Relaxed structures: Ru2PtAg

One point defect at a time was put into Ru2PtAg: Pt-on-Ag antisite; Ru-on-Pt antisite. The perfect cell has 36 atoms. Its lattice was held, and the atoms relaxed.

Ru2PtAg (Cm), relaxed in r2SCAN:
{"group": "Cm", "cell": {"a": 4.737, "b": 2.735, "c": 9.321, "beta": 99.75}, "sites": [["Ag", "2a", 0.4987, 0.5, 0.9954], ["Pt", "2a", 0.2537, 0.5, 0.2614], ["Ru", "2a", 0.0046, 0.5, 0.5136], ["Ru", "2a", 0.2431, 0, 0.7296]]}

Ru2PtAg (Cm), relaxed in PBEsol:
{"group": "Cm", "cell": {"a": 4.712, "b": 2.721, "c": 9.225, "beta": 99.8}, "sites": [["Ag", "2a", 0.0014, 0, 0.0044], ["Pt", "2a", 0.2465, 0, 0.7394], ["Ru", "2a", 0.2563, 0.5, 0.2686], ["Ru", "2a", 0.4959, 0, 0.4876]]}

Ru2PtAg (Cm), relaxed in r2SCAN+D3(BJ):
{"group": "Cm", "cell": {"a": 4.716, "b": 2.723, "c": 9.262, "beta": 99.77}, "sites": [["Ag", "2a", 0.4986, 0.5, 0.9954], ["Pt", "2a", 0.2534, 0.5, 0.2606], ["Ru", "2a", 0.0044, 0.5, 0.5132], ["Ru", "2a", 0.2436, 0, 0.7308]]}

A neutral Pt-on-Ag antisite in Ru2PtAg (Cm), 36-atom cell, relaxed in r2SCAN:
36
Lattice="-8.204 0 0 4.102 -7.1048 0 2.7347 -1.5789 9.1861" pbc="T T T"
Ag -1.364 -7.103 0.045
Ag 1.363 -7.104 0.042
Ag -2.733 -4.733 0.043
Ag -0.001 -4.736 0.039
Ag 2.731 -4.733 0.042
Ag -4.103 -2.368 0.037
Ag -1.37 -2.371 0.043
Ag 1.368 -2.371 0.045
Pt 4.1 -7.104 0.09
Ru -2.764 -6.333 2.462
Ru -0.002 -6.32 2.482
Ru 2.768 -6.335 2.455
Ru -4.102 -3.933 2.489
Ru -1.369 -3.946 2.481
Ru 1.37 -3.943 2.482
Ru -5.458 -1.586 2.491
Ru -2.747 -1.585 2.489
Ru 0.001 -1.545 2.462
Ru -4.105 -5.531 4.461
Ru -1.365 -5.526 4.464
Ru 1.369 -5.527 4.454
Ru -5.473 -3.159 4.478
Ru -2.733 -3.159 4.478
Ru 0.001 -3.16 4.464
Ru -6.839 -0.788 4.468
Ru -4.103 -0.786 4.478
Ru -1.365 -0.784 4.461
Pt -1.367 -7.115 6.805
Pt 1.372 -7.104 6.776
Pt 4.1 -7.104 6.78
Pt -2.735 -4.738 6.777
Pt 0.001 -4.737 6.777
Pt 2.736 -4.741 6.776
Pt -4.11 -2.364 6.813
Pt -1.366 -2.367 6.777
Pt 1.377 -2.364 6.805

A neutral Pt-on-Ag antisite in Ru2PtAg (Cm), 36-atom cell, relaxed in PBEsol:
36
Lattice="-8.1617 0 0 4.0809 -7.0683 0 2.7206 -1.5707 9.0899" pbc="T T T"
Ag -1.357 -7.067 0.043
Ag 1.356 -7.067 0.04
Ag -2.719 -4.709 0.041
Ag -0.001 -4.712 0.037
Ag 2.718 -4.709 0.04
Ag -4.082 -2.356 0.035
Ag -1.362 -2.359 0.041
Ag 1.361 -2.359 0.043
Pt 4.08 -7.068 0.079
Ru -2.747 -6.299 2.421
Ru -0.002 -6.286 2.443
Ru 2.75 -6.3 2.415
Ru -4.081 -3.914 2.446
Ru -1.361 -3.926 2.441
Ru 1.362 -3.924 2.443
Ru -5.431 -1.577 2.448
Ru -2.732 -1.577 2.446
Ru 0.001 -1.54 2.421
Ru -4.084 -5.502 4.425
Ru -1.358 -5.498 4.429
Ru 1.362 -5.499 4.421
Ru -5.443 -3.142 4.44
Ru -2.719 -3.142 4.44
Ru 0.001 -3.144 4.429
Ru -6.803 -0.784 4.432
Ru -4.082 -0.783 4.44
Ru -1.358 -0.781 4.425
Pt -1.36 -7.078 6.739
Pt 1.364 -7.067 6.714
Pt 4.079 -7.067 6.716
Pt -2.721 -4.713 6.714
Pt 0.001 -4.713 6.714
Pt 2.721 -4.716 6.714
Pt -4.089 -2.352 6.747
Pt -1.36 -2.355 6.714
Pt 1.369 -2.351 6.739

A neutral Ru-on-Pt antisite in Ru2PtAg (Cm), 36-atom cell, relaxed in r2SCAN:
36
Lattice="-8.204 0 0 4.102 -7.1048 0 2.7347 -1.5789 9.1861" pbc="T T T"
Ag -1.369 -7.104 0.048
Ag 1.366 -7.104 0.045
Ag 4.102 -7.099 0.03
Ag -2.74 -4.74 0.03
Ag -0.001 -4.738 0.037
Ag 2.738 -4.739 0.03
Ag -4.103 -2.368 0.045
Ag -1.369 -2.367 0.038
Ag 1.368 -2.367 0.037
Ru -2.733 -6.316 2.486
Ru -0.002 -6.317 2.489
Ru 2.736 -6.318 2.478
Ru -4.099 -3.947 2.478
Ru -1.366 -3.941 2.482
Ru 1.363 -3.944 2.481
Ru -5.469 -1.576 2.489
Ru -2.729 -1.582 2.484
Ru -0.004 -1.583 2.482
Ru -4.117 -5.517 4.473
Ru -1.369 -5.55 4.498
Ru 1.383 -5.518 4.474
Ru -5.468 -3.175 4.474
Ru -2.735 -3.158 4.473
Ru -0.002 -3.156 4.473
Ru -6.817 -0.776 4.498
Ru -4.122 -0.778 4.498
Ru -1.367 -0.789 4.473
Ru -1.366 -7.105 6.69
Pt 1.337 -7.106 6.787
Pt 4.134 -7.106 6.786
Pt -2.718 -4.764 6.786
Pt -0.015 -4.764 6.787
Pt 2.735 -4.737 6.787
Pt -1.367 -2.368 6.79
Pt -4.117 -2.341 6.787
Pt 1.383 -2.341 6.787

A neutral Ru-on-Pt antisite in Ru2PtAg (Cm), 36-atom cell, relaxed in PBEsol:
36
Lattice="-8.1617 0 0 4.0809 -7.0683 0 2.7206 -1.5707 9.0899" pbc="T T T"
Ag -1.361 -7.068 0.045
Ag 1.359 -7.068 0.042
Ag 4.081 -7.062 0.029
Ag -2.726 -4.716 0.029
Ag 0 -4.714 0.035
Ag 2.725 -4.715 0.028
Ag -4.082 -2.356 0.042
Ag -1.362 -2.355 0.037
Ag 1.361 -2.355 0.035
Ru -2.72 -6.283 2.443
Ru -0.001 -6.284 2.447
Ru 2.722 -6.286 2.437
Ru -4.077 -3.927 2.437
Ru -1.359 -3.923 2.44
Ru 1.356 -3.924 2.44
Ru -5.441 -1.57 2.447
Ru -2.717 -1.573 2.442
Ru -0.003 -1.574 2.44
Ru -4.093 -5.491 4.435
Ru 1.373 -5.491 4.436
Ru -5.44 -3.156 4.436
Ru -2.72 -3.142 4.436
Ru -0.002 -3.141 4.436
Ru -1.36 -0.786 4.436
Ru -1.361 -5.52 4.46
Ru -6.782 -0.773 4.46
Ru -4.099 -0.775 4.459
Ru -1.36 -7.068 6.64
Pt 1.331 -7.069 6.723
Pt 4.11 -7.069 6.722
Pt -2.706 -4.737 6.722
Pt -0.015 -4.737 6.723
Pt 2.721 -4.712 6.722
Pt -1.361 -2.356 6.725
Pt -4.095 -2.331 6.723
Pt 1.374 -2.331 6.723

A neutral Ru-on-Pt antisite in Ru2PtAg (Cm), 36-atom cell, relaxed in r2SCAN+D3(BJ):
36
Lattice="-8.1678 0 0 4.0839 -7.0735 0 2.7226 -1.5719 9.1277" pbc="T T T"
Ag -1.362 -7.073 0.047
Ag 1.36 -7.073 0.044
Ag 4.084 -7.067 0.03
Ag -2.728 -4.719 0.03
Ag -0.001 -4.717 0.037
Ag 2.727 -4.718 0.028
Ag -4.085 -2.357 0.044
Ag -1.363 -2.357 0.038
Ag 1.362 -2.357 0.037
Ru -2.722 -6.288 2.46
Ru -0.002 -6.289 2.464
Ru 2.724 -6.29 2.453
Ru -4.081 -3.93 2.453
Ru -1.36 -3.926 2.457
Ru 1.358 -3.928 2.455
Ru -5.445 -1.57 2.464
Ru -2.72 -1.574 2.458
Ru -0.003 -1.575 2.457
Ru -4.098 -5.494 4.448
Ru 1.375 -5.495 4.448
Ru -5.444 -3.159 4.448
Ru -2.722 -3.144 4.448
Ru -0.002 -3.143 4.448
Ru -1.361 -0.786 4.448
Ru -1.362 -5.525 4.474
Ru -6.787 -0.774 4.474
Ru -4.103 -0.775 4.475
Ru -1.361 -7.074 6.657
Pt 4.114 -7.074 6.749
Pt -2.707 -4.741 6.749
Pt 2.723 -4.716 6.75
Pt 1.332 -7.074 6.75
Pt -0.014 -4.741 6.75
Pt -1.361 -2.358 6.753
Pt -4.098 -2.332 6.75
Pt 1.376 -2.333 6.75
